Computed properties of HfMoO5 (C2/m)

This crystal was modelled from HfWO5 (Pm; itself made from Ta2O5 by substitution) by replacing W by Mo, then rearranging the Hf and Mo atoms into a pattern of space group Cm.

The DFT code relaxed the cell in PBEsol, with the DFT code's soft PAW datasets, plane waves to 420 eV, Gaussian smearing of 0.02 eV. That geometry also served for the hybrid HSE06. A copy was also relaxed with the machine-learned potential PET-MAD-S 1.6 and r2SCAN.

Computing times, on virtual CPUs of a shared Intel Xeon (Granite Rapids) server
Method | k-points | One run
PBEsol | 5×5×4 | 2.7 min on 1 CPU
r2SCAN | 5×5×4 | 68 s on 1 CPU
HSE06 | 3×3×2 | 3.1 min on 2 CPUs
PET-MAD-S 1.6 | n/a | under 1 s on 1 CPU
One run is the wall time to compute the 14-atom cell from scratch, at fixed geometry with those k-points, plus any analysis of its bands, orbitals and charges, which differs between methods.

Monoclinic, C2/m (No. 12), with a = 7.709 Å, b = 7.730 Å, c = 6.927 Å, β = 107.4°
O 8j (0.309, 0.236, 0.301), 4i (0.571, 0, 0.355), 4i (0.100, 0, 0.374), 4i (0.249, 0, 0.008)
Hf 4i (0.178, 0, 0.694)
Mo 4i (0.321, 0, 0.277)

Hf has 6 O at 2.04 to 2.12 Å; Mo has 5 O at 1.77 to 2.01 Å.

Property | Method and value
Band gap (eV) | PBEsol gives 1.93, HSE06 gives 3.27, r2SCAN gives 2.37
Formation energy (eV/atom) | PBEsol gives −2.585, r2SCAN gives −2.743
Volume per atom (Å³) | PBEsol gives 14.07, PET-MAD-S 1.6 gives 14.29, r2SCAN gives 14.32
Bulk modulus (GPa) | PET-MAD-S 1.6 gives 110

In PBEsol the gap is direct in this ordered cell; the valence edge is mainly O p; the conduction edge is mainly Mo d and Hf d.

At 0 K, PBEsol finds no imaginary vibration at the zone centre.